Relaxed structures: ZrC

A uniaxial stress strained ZrC along [001]. Positive strain is tensile. The atoms and the rest of the lattice relaxed, so that the only stress is the imposed one.

ZrC (Fm-3m), +1.5% uniaxial strain along [001], relaxed in PBE (VASP):
{"group": "I4/mmm", "cell": {"a": 3.322, "c": 4.781}, "sites": [["C", "2b", 0, 0, 0.5], ["Zr", "2a", 0, 0, 0]]}

ZrC (Fm-3m), +3% uniaxial strain along [001], relaxed in PBE (VASP):
{"group": "I4/mmm", "cell": {"a": 3.314, "c": 4.852}, "sites": [["C", "2b", 0, 0, 0.5], ["Zr", "2a", 0, 0, 0]]}

ZrC (Fm-3m), +4.5% uniaxial strain along [001], relaxed in PBE (VASP):
{"group": "I4/mmm", "cell": {"a": 3.306, "c": 4.923}, "sites": [["C", "2b", 0, 0, 0.5], ["Zr", "2a", 0, 0, 0]]}

ZrC (Fm-3m), +4.5% uniaxial strain along [001], other dimensions held, relaxed in PBE (VASP):
{"group": "I4/mmm", "cell": {"a": 3.331, "c": 4.923}, "sites": [["C", "2b", 0, 0, 0.5], ["Zr", "2a", 0, 0, 0]]}
